Relaxed structures: Sr2SeH2

Shear strain was applied to Sr2SeH2 between [110] and [001]. The strain is the decrease of the right angle between them, in hundredths of a radian. Indices refer to the conventional cell of the ordered crystal (I4/mmm). Only the atoms relaxed in the strained cells.

Sr2SeH2 (I4/mmm), relaxed in LDA (our DFT code):
{"group": "I4/mmm", "cell": {"a": 3.87, "c": 12.54}, "sites": [["H", "4d", 0, 0.5, 0.25], ["Se", "2a", 0, 0, 0], ["Sr", "4e", 0, 0, 0.3627]]}

Sr2SeH2 (I4/mmm), relaxed in r2SCAN+D3(BJ) (our DFT code):
{"group": "I4/mmm", "cell": {"a": 3.942, "c": 12.783}, "sites": [["H", "4d", 0, 0.5, 0.25], ["Se", "2a", 0, 0, 0], ["Sr", "4e", 0, 0, 0.3619]]}

Sr2SeH2 (I4/mmm), relaxed in optB88-vdW (CP2K):
{"group": "I4/mmm", "cell": {"a": 3.979, "c": 12.914}, "sites": [["H", "4d", 0, 0.5, 0.25], ["Se", "2a", 0, 0, 0], ["Sr", "4e", 0, 0, 0.361]]}

Sr2SeH2 (I4/mmm), +2.25% shear strain between [110] and [001], relaxed in r2SCAN (our DFT code):
{"group": "C2/m", "cell": {"a": 5.608, "b": 5.608, "c": 6.969, "beta": 112.43}, "sites": [["H", "4h", 0, 0.2494, 0.5], ["Se", "2a", 0, 0, 0], ["Sr", "4i", 0.1425, 0.5, 0.2766]]}

Sr2SeH2 (I4/mmm), +2.25% shear strain between [110] and [001], relaxed in PBEsol (VASP):
{"group": "C2/m", "cell": {"a": 5.546, "b": 5.545, "c": 6.888, "beta": 112.44}, "sites": [["H", "4h", 0, 0.249, 0.5], ["Se", "2a", 0, 0, 0], ["Sr", "4i", 0.1418, 0.5, 0.276]]}

Sr2SeH2 (I4/mmm), +2.25% shear strain between [110] and [001], relaxed in LDA (our DFT code):
{"group": "C2/m", "cell": {"a": 5.474, "b": 5.473, "c": 6.786, "beta": 112.49}, "sites": [["H", "4h", 0, 0.2487, 0.5], ["Se", "2a", 0, 0, 0], ["Sr", "4i", 0.1409, 0.5, 0.2747]]}

Sr2SeH2 (I4/mmm), +2.25% shear strain between [110] and [001], relaxed in optB88-vdW (CP2K):
{"group": "C2/m", "cell": {"a": 5.627, "b": 5.627, "c": 6.986, "beta": 112.46}, "sites": [["H", "4h", 0, 0.2493, 0.5], ["Se", "2a", 0, 0, 0], ["Sr", "4i", 0.1432, 0.5, 0.2781]]}

Sr2SeH2 (I4/mmm), +4.5% shear strain between [110] and [001], relaxed in r2SCAN (our DFT code):
{"group": "C2/m", "cell": {"a": 5.609, "b": 5.608, "c": 6.911, "beta": 111.34}, "sites": [["H", "4h", 0, 0.2487, 0.5], ["Se", "2a", 0, 0, 0], ["Sr", "4i", 0.1465, 0.5, 0.2768]]}

Sr2SeH2 (I4/mmm), +4.5% shear strain between [110] and [001], relaxed in PBEsol (VASP):
{"group": "C2/m", "cell": {"a": 5.547, "b": 5.545, "c": 6.832, "beta": 111.35}, "sites": [["H", "4h", 0, 0.2479, 0.5], ["Se", "2a", 0, 0, 0], ["Sr", "4i", 0.1455, 0.5, 0.2761]]}

Sr2SeH2 (I4/mmm), +4.5% shear strain between [110] and [001], relaxed in LDA (our DFT code):
{"group": "C2/m", "cell": {"a": 5.475, "b": 5.473, "c": 6.73, "beta": 111.4}, "sites": [["H", "4h", 0, 0.2474, 0.5], ["Se", "2a", 0, 0, 0], ["Sr", "4i", 0.1443, 0.5, 0.2749]]}

Sr2SeH2 (I4/mmm), +4.5% shear strain between [110] and [001], relaxed in optB88-vdW (CP2K):
{"group": "C2/m", "cell": {"a": 5.628, "b": 5.627, "c": 6.928, "beta": 111.36}, "sites": [["H", "4h", 0, 0.2485, 0.5], ["Se", "2a", 0, 0, 0], ["Sr", "4i", 0.147, 0.5, 0.2782]]}

Sr2SeH2 (I4/mmm), +6.75% shear strain between [110] and [001], relaxed in r2SCAN (our DFT code):
{"group": "C2/m", "cell": {"a": 5.611, "b": 5.608, "c": 6.855, "beta": 110.24}, "sites": [["H", "4h", 0, 0.2479, 0.5], ["Se", "2a", 0, 0, 0], ["Sr", "4i", 0.1502, 0.5, 0.277]]}

Sr2SeH2 (I4/mmm), +6.75% shear strain between [110] and [001], relaxed in PBEsol (VASP):
{"group": "C2/m", "cell": {"a": 5.548, "b": 5.545, "c": 6.775, "beta": 110.25}, "sites": [["H", "4h", 0, 0.2468, 0.5], ["Se", "2a", 0, 0, 0], ["Sr", "4i", 0.1489, 0.5, 0.2763]]}

Sr2SeH2 (I4/mmm), +6.75% shear strain between [110] and [001], relaxed in LDA (our DFT code):
{"group": "C2/m", "cell": {"a": 5.476, "b": 5.473, "c": 6.674, "beta": 110.3}, "sites": [["H", "4h", 0, 0.2459, 0.5], ["Se", "2a", 0, 0, 0], ["Sr", "4i", 0.1475, 0.5, 0.2751]]}

Sr2SeH2 (I4/mmm), +6.75% shear strain between [110] and [001], relaxed in r2SCAN+D3(BJ) (our DFT code):
{"group": "C2/m", "cell": {"a": 5.577, "b": 5.574, "c": 6.802, "beta": 110.28}, "sites": [["H", "4h", 0, 0.2474, 0.5], ["Se", "2a", 0, 0, 0], ["Sr", "4i", 0.1492, 0.5, 0.2767]]}

Sr2SeH2 (I4/mmm), +6.75% shear strain between [110] and [001], relaxed in optB88-vdW (CP2K):
{"group": "C2/m", "cell": {"a": 5.63, "b": 5.627, "c": 6.871, "beta": 110.26}, "sites": [["H", "4h", 0, 0.2477, 0.5], ["Se", "2a", 0, 0, 0], ["Sr", "4i", 0.1509, 0.5, 0.2785]]}
